Relaxed structures: InGa3Te2Se2

One point defect at a time was put into InGa3Te2Se2: In-on-Ga antisite (next to 1 Ga and 3 Te); Te vacancy (next to 3 Ga); Ga-on-Te antisite (next to 3 Ga). The perfect cell has 32 atoms. Its lattice was held, and the atoms relaxed.

InGa3Te2Se2 (P3m1), relaxed in PBE+D3(BJ):
{"group": "P3m1", "cell": {"a": 3.995, "c": 16.358}, "sites": [["Ga", "1a", 0, 0, 0.4122], ["Ga", "1b", "1/3", "2/3", 0.0715], ["Ga", "1b", "1/3", "2/3", 0.922], ["In", "1a", 0, 0, 0.5721], ["Se", "1a", 0, 0, 0.8566], ["Se", "1c", "2/3", "1/3", 0.3462], ["Te", "1a", 0, 0, 0.1513], ["Te", "1c", "2/3", "1/3", 0.668]]}

A neutral In-on-Ga antisite (next to 1 Ga and 3 Te) in InGa3Te2Se2 (P3m1), 32-atom cell, relaxed in PBE+D3(BJ):
{"group": "P3m1", "cell": {"a": 7.99, "c": 16.358}, "sites": [["Ga", "1a", 0, 0, 0.0896], ["Ga", "1b", "1/3", "2/3", 0.5878], ["Ga", "3d", 0.3316, 0.1658, 0.5872], ["Ga", "3d", 0.5013, 0.0025, 0.0776], ["Ga", "3d", 0.5025, 0.0051, 0.9273], ["In", "1a", 0, 0, 0.9325], ["In", "1b", "1/3", "2/3", 0.4278], ["In", "3d", 0.3312, 0.1656, 0.4275], ["Se", "1b", "1/3", "2/3", 0.1409], ["Se", "1c", "2/3", "1/3", 0.6513], ["Se", "3d", 0.1667, 0.3335, 0.6538], ["Se", "3d", 0.339, 0.1695, 0.1475], ["Te", "1b", "1/3", "2/3", 0.851], ["Te", "1c", "2/3", "1/3", 0.3335], ["Te", "3d", 0.1671, 0.3342, 0.3312], ["Te", "3d", 0.3431, 0.1716, 0.8432]]}

A neutral Te vacancy (next to 3 Ga) in InGa3Te2Se2 (P3m1), 32-atom cell, relaxed in PBE+D3(BJ):
{"group": "P3m1", "cell": {"a": 7.99, "c": 16.358}, "sites": [["Ga", "1a", 0, 0, 0.5882], ["Ga", "1c", "2/3", "1/3", 0.0743], ["Ga", "1c", "2/3", "1/3", 0.925], ["Ga", "3d", 0.1491, 0.2982, 0.9254], ["Ga", "3d", 0.1629, 0.3259, 0.0771], ["Ga", "3d", 0.5009, 0.0017, 0.5897], ["In", "1a", 0, 0, 0.4278], ["In", "3d", 0.5011, 0.0022, 0.4296], ["Se", "1a", 0, 0, 0.1488], ["Se", "1b", "1/3", "2/3", 0.6541], ["Se", "3d", 0.0005, 0.5002, 0.1396], ["Se", "3d", 0.3311, 0.1656, 0.6563], ["Te", "1b", "1/3", "2/3", 0.3349], ["Te", "3d", 0.0031, 0.5015, 0.8495], ["Te", "3d", 0.3345, 0.1672, 0.3323]]}

A neutral Ga-on-Te antisite (next to 3 Ga) in InGa3Te2Se2 (P3m1), 32-atom cell, spin-polarized, relaxed in PBE+D3(BJ):
{"group": "P3m1", "cell": {"a": 7.99, "c": 16.358}, "sites": [["Ga", "1a", 0, 0, 0.5867], ["Ga", "1a", 0, 0, 0.8804], ["Ga", "1c", "2/3", "1/3", 0.0773], ["Ga", "1c", "2/3", "1/3", 0.9271], ["Ga", "3d", 0.1678, 0.3357, 0.0749], ["Ga", "3d", 0.1703, 0.3406, 0.9238], ["Ga", "3d", 0.501, 0.0021, 0.5894], ["In", "1a", 0, 0, 0.4266], ["In", "3d", 0.5018, 0.0036, 0.429], ["Se", "1a", 0, 0, 0.1406], ["Se", "1b", "1/3", "2/3", 0.6534], ["Se", "3d", 0.3293, 0.1646, 0.6559], ["Se", "3d", 0.5001, 0.0001, 0.1427], ["Te", "1b", "1/3", "2/3", 0.3354], ["Te", "3d", 0.3345, 0.1672, 0.3313], ["Te", "3d", 0.5011, 0.0023, 0.8438]]}
